Computed properties of LiInS2 (Pmn21)

This crystal was modelled from AgInS2 (Pmn21) by replacing Ag by Li.

Method
Our DFT code relaxed the cell in r2SCAN, with our DFT code's soft PAW datasets, plane waves to 500 eV, Gaussian smearing of 0.1 eV. That geometry also served for the hybrid HSE06 (our DFT code).

Computing times, on virtual CPUs of a shared AMD EPYC server
Method | k-points | One run
r2SCAN (our DFT code) | 9×5×6 | 1.8 min on 1 CPU
r2SCAN+D3(BJ)-ATM (our DFT code) | 9×5×6 | 48 s on 1 CPU
HSEsol (our DFT code) | 5×3×4 | 1.7 min on 1 CPU
HSE06 (our DFT code) | 9×5×6 | 96 s on 6 CPUs
One run is the wall time to compute the 8-atom cell from scratch, at fixed geometry with those k-points, plus any analysis of its bands, orbitals and charges, which differs between methods.

The formation energy's elemental references include the S8 molecule. For the thermal conductivity, force constants were fitted to randomly displaced supercells, with k-meshes of their own, for the phonons' Boltzmann equation with three-phonon, four-phonon and isotope scattering. The crystal is perfect, ordered and at its 0 K volume, and conduction and scattering by electrons are left out. With r2SCAN or PBEsol, half of about 90 measured crystals came within a fifth and nine in ten within a factor of 2, not counting the softest and most anharmonic, for which no value is given. A learned potential lacks long-range dipole forces, and is typically 10 to 25% from DFT.

Structure
data_LiInS2
_symmetry_space_group_name_H-M 'Pmn21'
_symmetry_Int_Tables_number 31
_cell_length_a 4.037
_cell_length_b 8.141
_cell_length_c 5.601
_cell_angle_alpha 90
_cell_angle_beta 90
_cell_angle_gamma 90
loop_
_atom_site_label
_atom_site_fract_x
_atom_site_fract_y
_atom_site_fract_z
S1 0 0.3744 0.739
S2 0 0.8819 0.7226
Li1 0 0.1084 0.9994
In1 0 0.6456 0.9644

Properties
Method | Band gap (eV) | Formation energy (eV/atom) | Volume per atom (Å³) | Mean lattice thermal conductivity at 300 K (W/(m K))
r2SCAN | 1.64 | −1.067 | 23.01 | 5.83
HSE06 | 2.22 | n/a | n/a | n/a

In r2SCAN the gap is nearly direct; the valence edge is mainly S p; the conduction edge is mainly In s, S p and S s. Local-orbital rev-vdW-DF2 in the program CP2K disagrees on the band gap, giving 1.05 eV. LDA in the program VASP disagrees on the band gap, giving 1.07 eV. r2SCAN-L in the program VASP has no result, as it failed a test of convergence.

Experiment
A sample of this composition has been made, with a cell that fits Pna21 (quoted by Fossier et al., 2004).

Stability
At 0 K, r2SCAN finds no imaginary vibration at the zone centre.